Trigonal ScInPbCl6 from first principles

ScInPbCl6 was derived from ScInPbBr6 (P312) by replacing Br by Cl.

How was it computed?
We optimised the atoms and lattice with plane-wave PBEsol in VASP, keeping the symmetry. We then ran the hybrid HSE06 (VASP) on the result. For comparison we relaxed it with the machine-learned potential SevenNet-l3i5.

Computing times, on virtual CPUs of a shared AMD EPYC server
Method | k-points | One run
PBEsol (VASP) | 4×4×4 | 97 s on 1 CPU
r2SCAN (VASP) | 4×4×4 | 3.5 min on 2 CPUs
DSH (VASP) | 2×2×2 | 3.6 min on 4 CPUs
HSE06 (VASP) | 3×3×3 | 6 min on 16 CPUs
SevenNet-l3i5 | n/a | under 1 s on 1 CPU
One run is the wall time to compute the 9-atom cell from scratch, at fixed geometry with those k-points, plus any analysis of its bands, orbitals and charges, which differs between methods. One run of DSH (VASP) leaves out the run for its permittivity. Semilocal runs correct the energies, forces and stresses of HSE06 (VASP) for a coarse k-mesh, and a single run's time leaves them out.

Spin-orbit coupling is left out of the properties listed below, though the crystal holds Pb. The HSE06 k-mesh is coarse, which can put its gap about 0.05 eV off.

Where are the atoms?
data_ScInPbCl6
_symmetry_space_group_name_H-M 'P312'
_symmetry_Int_Tables_number 149
_cell_length_a 7.028
_cell_length_b 7.028
_cell_length_c 6.452
_cell_angle_alpha 90
_cell_angle_beta 90
_cell_angle_gamma 120
loop_
_atom_site_label
_atom_site_fract_x
_atom_site_fract_y
_atom_site_fract_z
Sc1 0.3333 0.6667 0
Cl1 0.0523 0.3734 0.2254
In1 0.6667 0.3333 0.5
Pb1 0 0 0

Sc has 6 Cl at 2.49 Å; In has 6 Cl at 3.13 Å; Pb has 6 Cl at 2.86 Å.

What is known of its stability?
At 0 K, PBEsol finds a vibration that is very soft or unstable.

What does the calculation predict?
Property | PBEsol | HSE06 | SevenNet-l3i5
Band gap (eV) | 2.79 | 3.90 | n/a
Formation energy (eV/atom) | −1.533 | n/a | −1.570
Volume per atom (Å³) | 30.66 | n/a | 33.25
Bulk modulus (GPa) | 17 | n/a | 14
Harmonic-mean electron mass (m_e) | 3.203 | 3.056 | n/a
Harmonic-mean hole mass (m_e) | n/a | 1.60 | n/a

In PBEsol the gap is indirect; the valence edge is mainly Cl p and In s; the conduction edge is mainly Sc d. The hybrid DSH in the program VASP disagrees on the band gap, giving 5.08 eV.